Relaxed structures: InN

In InN, one N atom in 18 was replaced by C, O or Ge. All runs used one cell of 36 atoms, in which the atoms and the lattice relaxed.

O substituting for N in InN (P63mc), 1 in 18, relaxed in PBE:
{"group": "R3m", "cell": {"a": 10.76, "c": 17.412}, "sites": [["In", "3a", 0, 0, 0.2822], ["In", "3a", 0, 0, 0.6101], ["In", "3a", 0, 0, 0.9439], ["In", "9b", 0.1042, 0.5521, 0.7766], ["In", "9b", 0.1105, 0.5552, 0.111], ["In", "9b", 0.1106, 0.2213, 0.7768], ["In", "18c", 0.0008, 0.3335, 0.611], ["N", "3a", 0, 0, 0.4838], ["N", "3a", 0, 0, 0.8182], ["N", "9b", 0.1106, 0.2213, 0.9854], ["N", "9b", 0.1108, 0.5554, 0.9841], ["N", "9b", 0.1109, 0.2219, 0.651], ["N", "18c", 0.0011, 0.3334, 0.8183], ["O", "3a", 0, 0, 0.1518]]}

Ge substituting for N in InN (P63mc), 1 in 18, spin-polarized, relaxed in PBE:
{"group": "R3m", "cell": {"a": 10.841, "c": 17.701}, "sites": [["Ge", "3a", 0, 0, 0.1548], ["In", "3a", 0, 0, 0.2963], ["In", "3a", 0, 0, 0.6125], ["In", "3a", 0, 0, 0.9445], ["In", "9b", 0.0839, 0.5419, 0.7675], ["In", "9b", 0.1091, 0.5545, 0.1145], ["In", "9b", 0.1111, 0.2222, 0.7773], ["In", "18c", 0.0041, 0.3334, 0.276], ["N", "3a", 0, 0, 0.4863], ["N", "3a", 0, 0, 0.8183], ["N", "9b", 0.1051, 0.5525, 0.6445], ["N", "9b", 0.1052, 0.5526, 0.9915], ["N", "9b", 0.1104, 0.5552, 0.3182], ["N", "18c", 0.0026, 0.3336, 0.4851]]}
